Relaxed structures: La5Ag3

In La5Ag3, one La atom in 20 (next to 8 Ag and 6 La) was replaced by Sr, Y or Hf. All runs used one cell of 32 atoms, in which the atoms and the lattice relaxed.

La5Ag3 (P4/mmm), relaxed in PBEsol:
{"group": "P4/mmm", "cell": {"a": 3.778, "c": 15.551}, "sites": [["Ag", "1b", 0, 0, 0.5], ["Ag", "2h", 0.5, 0.5, 0.1242], ["La", "1a", 0, 0, 0], ["La", "2g", 0, 0, 0.2361], ["La", "2h", 0.5, 0.5, 0.384]]}

La5Ag3 (P4/mmm), relaxed in r2SCAN+SOC:
{"group": "P4/mmm", "cell": {"a": 3.842, "c": 16.239}, "sites": [["Ag", "1b", 0, 0, 0.5], ["Ag", "2h", 0.5, 0.5, 0.1185], ["La", "1a", 0, 0, 0], ["La", "2g", 0, 0, 0.23], ["La", "2h", 0.5, 0.5, 0.3858]]}

La5Ag3 (P4/mmm), relaxed in HISS:
{"group": "P4/mmm", "cell": {"a": 3.84, "c": 17.292}, "sites": [["Ag", "1b", 0, 0, 0.5], ["Ag", "2h", 0.5, 0.5, 0.1114], ["La", "1a", 0, 0, 0], ["La", "2g", 0, 0, 0.2213], ["La", "2h", 0.5, 0.5, 0.3882]]}

La5Ag3 (P4/mmm), relaxed in HSE06:
{"group": "P4/mmm", "cell": {"a": 3.828, "c": 17.08}, "sites": [["Ag", "1b", 0, 0, 0.5], ["Ag", "2h", 0.5, 0.5, 0.1127], ["La", "1a", 0, 0, 0], ["La", "2g", 0, 0, 0.2235], ["La", "2h", 0.5, 0.5, 0.3869]]}

Sr substituting for La (next to 8 Ag and 6 La) in La5Ag3 (P4/mmm), 1 in 20, relaxed in r2SCAN:
{"group": "I4/mmm", "cell": {"a": 7.697, "c": 32.419}, "sites": [["Ag", "4d", 0, 0.5, 0.25], ["Ag", "4e", 0, 0, 0.2507], ["Ag", "16m", 0.2437, 0.2437, 0.4395], ["La", "2b", 0, 0, 0.5], ["La", "4c", 0, 0.5, 0], ["La", "4e", 0, 0, 0.1173], ["La", "4e", 0, 0, 0.3804], ["La", "8g", 0, 0.5, 0.1133], ["La", "16m", 0.2491, 0.2491, 0.1931], ["Sr", "2a", 0, 0, 0]]}

Sr substituting for La (next to 8 Ag and 6 La) in La5Ag3 (P4/mmm), 1 in 20, relaxed in PBEsol:
{"group": "I4/mmm", "cell": {"a": 7.571, "c": 31.163}, "sites": [["Ag", "4d", 0, 0.5, 0.25], ["Ag", "4e", 0, 0, 0.2509], ["Ag", "16m", 0.2439, 0.2439, 0.4372], ["La", "2b", 0, 0, 0.5], ["La", "4c", 0, 0.5, 0], ["La", "4e", 0, 0, 0.1179], ["La", "4e", 0, 0, 0.3793], ["La", "8g", 0, 0.5, 0.1174], ["La", "16m", 0.2488, 0.2488, 0.1924], ["Sr", "2a", 0, 0, 0]]}

Sr substituting for La (next to 8 Ag and 6 La) in La5Ag3 (P4/mmm), 1 in 20, relaxed in r2SCAN+SOC:
{"group": "I4/mmm", "cell": {"a": 7.692, "c": 32.483}, "sites": [["Ag", "4d", 0, 0.5, 0.25], ["Ag", "4e", 0, 0, 0.251], ["Ag", "16m", 0.2432, 0.2432, 0.4395], ["La", "2b", 0, 0, 0.5], ["La", "4c", 0, 0.5, 0], ["La", "4e", 0, 0, 0.1165], ["La", "4e", 0, 0, 0.3806], ["La", "8g", 0, 0.5, 0.1134], ["La", "16m", 0.2489, 0.2489, 0.1932], ["Sr", "2a", 0, 0, 0]]}

Sr substituting for La (next to 8 Ag and 6 La) in La5Ag3 (P4/mmm), 1 in 20, relaxed in HISS:
{"group": "I4/mmm", "cell": {"a": 7.672, "c": 34.763}, "sites": [["Ag", "4d", 0, 0.5, 0.25], ["Ag", "4e", 0, 0, 0.2513], ["Ag", "16m", 0.2433, 0.2433, 0.4434], ["La", "2b", 0, 0, 0.5], ["La", "4c", 0, 0.5, 0], ["La", "4e", 0, 0, 0.1099], ["La", "4e", 0, 0, 0.3878], ["La", "8g", 0, 0.5, 0.1115], ["La", "16m", 0.2486, 0.2486, 0.194], ["Sr", "2a", 0, 0, 0]]}

Sr substituting for La (next to 8 Ag and 6 La) in La5Ag3 (P4/mmm), 1 in 20, relaxed in HSE06:
{"group": "I4/mmm", "cell": {"a": 7.645, "c": 34.156}, "sites": [["Ag", "4d", 0, 0.5, 0.25], ["Ag", "4e", 0, 0, 0.2562], ["Ag", "16m", 0.2361, 0.2361, 0.4418], ["La", "2b", 0, 0, 0.5], ["La", "4c", 0, 0.5, 0], ["La", "4e", 0, 0, 0.1073], ["La", "4e", 0, 0, 0.3797], ["La", "8g", 0, 0.5, 0.1122], ["La", "16m", 0.2452, 0.2452, 0.1935], ["Sr", "2a", 0, 0, 0]]}

Y substituting for La (next to 8 Ag and 6 La) in La5Ag3 (P4/mmm), 1 in 20, relaxed in r2SCAN:
{"group": "I4/mmm", "cell": {"a": 7.591, "c": 33.192}, "sites": [["Ag", "4d", 0, 0.5, 0.25], ["Ag", "4e", 0, 0, 0.2423], ["Ag", "16m", 0.2287, 0.2287, 0.0561], ["La", "2b", 0, 0, 0.5], ["La", "4c", 0, 0.5, 0], ["La", "4e", 0, 0, 0.121], ["La", "4e", 0, 0, 0.3974], ["La", "8g", 0, 0.5, 0.112], ["La", "16m", 0.2419, 0.2419, 0.307], ["Y", "2a", 0, 0, 0]]}

Y substituting for La (next to 8 Ag and 6 La) in La5Ag3 (P4/mmm), 1 in 20, relaxed in PBEsol:
{"group": "I4/mmm", "cell": {"a": 7.483, "c": 31.744}, "sites": [["Ag", "4d", 0, 0.5, 0.25], ["Ag", "4e", 0, 0, 0.2427], ["Ag", "16m", 0.2287, 0.2287, 0.0586], ["La", "2b", 0, 0, 0.5], ["La", "4c", 0, 0.5, 0], ["La", "4e", 0, 0, 0.1226], ["La", "4e", 0, 0, 0.3952], ["La", "8g", 0, 0.5, 0.1157], ["La", "16m", 0.2413, 0.2413, 0.3078], ["Y", "2a", 0, 0, 0]]}

Y substituting for La (next to 8 Ag and 6 La) in La5Ag3 (P4/mmm), 1 in 20, relaxed in r2SCAN+SOC:
{"group": "I4/mmm", "cell": {"a": 7.59, "c": 33.187}, "sites": [["Ag", "4d", 0, 0.5, 0.25], ["Ag", "4e", 0, 0, 0.2422], ["Ag", "16m", 0.2286, 0.2286, 0.0562], ["La", "2b", 0, 0, 0.5], ["La", "4c", 0, 0.5, 0], ["La", "4e", 0, 0, 0.121], ["La", "4e", 0, 0, 0.3975], ["La", "8g", 0, 0.5, 0.1121], ["La", "16m", 0.2417, 0.2417, 0.3069], ["Y", "2a", 0, 0, 0]]}

Y substituting for La (next to 8 Ag and 6 La) in La5Ag3 (P4/mmm), 1 in 20, relaxed in HISS:
{"group": "I4/mmm", "cell": {"a": 7.652, "c": 34.307}, "sites": [["Ag", "4d", 0, 0.5, 0.25], ["Ag", "4e", 0, 0, 0.2436], ["Ag", "16m", 0.2344, 0.2344, 0.0544], ["La", "2b", 0, 0, 0.5], ["La", "4c", 0, 0.5, 0], ["La", "4e", 0, 0, 0.1174], ["La", "4e", 0, 0, 0.3955], ["La", "8g", 0, 0.5, 0.1099], ["La", "16m", 0.2451, 0.2451, 0.3065], ["Y", "2a", 0, 0, 0]]}

Y substituting for La (next to 8 Ag and 6 La) in La5Ag3 (P4/mmm), 1 in 20, relaxed in HSE06:
{"group": "I4/mmm", "cell": {"a": 7.624, "c": 33.878}, "sites": [["Ag", "4d", 0, 0.5, 0.25], ["Ag", "4e", 0, 0, 0.2438], ["Ag", "16m", 0.2342, 0.2342, 0.055], ["La", "2b", 0, 0, 0.5], ["La", "4c", 0, 0.5, 0], ["La", "4e", 0, 0, 0.1184], ["La", "4e", 0, 0, 0.3946], ["La", "8g", 0, 0.5, 0.1108], ["La", "16m", 0.2451, 0.2451, 0.307], ["Y", "2a", 0, 0, 0]]}

Hf substituting for La (next to 8 Ag and 6 La) in La5Ag3 (P4/mmm), 1 in 20, relaxed in r2SCAN:
{"group": "I4/mmm", "cell": {"a": 7.51, "c": 33.427}, "sites": [["Ag", "4d", 0, 0.5, 0.25], ["Ag", "4e", 0, 0, 0.2411], ["Ag", "16m", 0.2147, 0.2147, 0.0535], ["Hf", "2a", 0, 0, 0], ["La", "2b", 0, 0, 0.5], ["La", "4c", 0, 0.5, 0], ["La", "4e", 0, 0, 0.123], ["La", "4e", 0, 0, 0.4014], ["La", "8g", 0, 0.5, 0.1105], ["La", "16m", 0.2399, 0.2399, 0.3072]]}

Hf substituting for La (next to 8 Ag and 6 La) in La5Ag3 (P4/mmm), 1 in 20, relaxed in PBEsol:
{"group": "I4/mmm", "cell": {"a": 7.389, "c": 32.225}, "sites": [["Ag", "4d", 0, 0.5, 0.25], ["Ag", "4e", 0, 0, 0.2411], ["Ag", "16m", 0.2146, 0.2146, 0.0557], ["Hf", "2a", 0, 0, 0], ["La", "2b", 0, 0, 0.5], ["La", "4c", 0, 0.5, 0], ["La", "4e", 0, 0, 0.1252], ["La", "4e", 0, 0, 0.3997], ["La", "8g", 0, 0.5, 0.1133], ["La", "16m", 0.2385, 0.2385, 0.3079]]}

Hf substituting for La (next to 8 Ag and 6 La) in La5Ag3 (P4/mmm), 1 in 20, relaxed in r2SCAN+SOC:
{"group": "I4/mmm", "cell": {"a": 7.51, "c": 33.411}, "sites": [["Ag", "4d", 0, 0.5, 0.25], ["Ag", "4e", 0, 0, 0.2411], ["Ag", "16m", 0.2144, 0.2144, 0.0535], ["Hf", "2a", 0, 0, 0], ["La", "2b", 0, 0, 0.5], ["La", "4c", 0, 0.5, 0], ["La", "4e", 0, 0, 0.123], ["La", "4e", 0, 0, 0.4014], ["La", "8g", 0, 0.5, 0.1105], ["La", "16m", 0.2398, 0.2398, 0.3072]]}

Hf substituting for La (next to 8 Ag and 6 La) in La5Ag3 (P4/mmm), 1 in 20, relaxed in HISS:
{"group": "I4/mmm", "cell": {"a": 7.591, "c": 34.243}, "sites": [["Ag", "4d", 0, 0.5, 0.25], ["Ag", "4e", 0, 0, 0.2419], ["Ag", "16m", 0.2183, 0.2183, 0.0519], ["Hf", "2a", 0, 0, 0], ["La", "2b", 0, 0, 0.5], ["La", "4c", 0, 0.5, 0], ["La", "4e", 0, 0, 0.1191], ["La", "4e", 0, 0, 0.3993], ["La", "8g", 0, 0.5, 0.1084], ["La", "16m", 0.243, 0.243, 0.3068]]}

Hf substituting for La (next to 8 Ag and 6 La) in La5Ag3 (P4/mmm), 1 in 20, relaxed in HSE06:
{"group": "I4/mmm", "cell": {"a": 7.567, "c": 33.886}, "sites": [["Ag", "4d", 0, 0.5, 0.25], ["Ag", "4e", 0, 0, 0.2418], ["Ag", "16m", 0.2186, 0.2186, 0.0524], ["Hf", "2a", 0, 0, 0], ["La", "2b", 0, 0, 0.5], ["La", "4c", 0, 0.5, 0], ["La", "4e", 0, 0, 0.1198], ["La", "4e", 0, 0, 0.399], ["La", "8g", 0, 0.5, 0.1094], ["La", "16m", 0.2428, 0.2428, 0.3072]]}
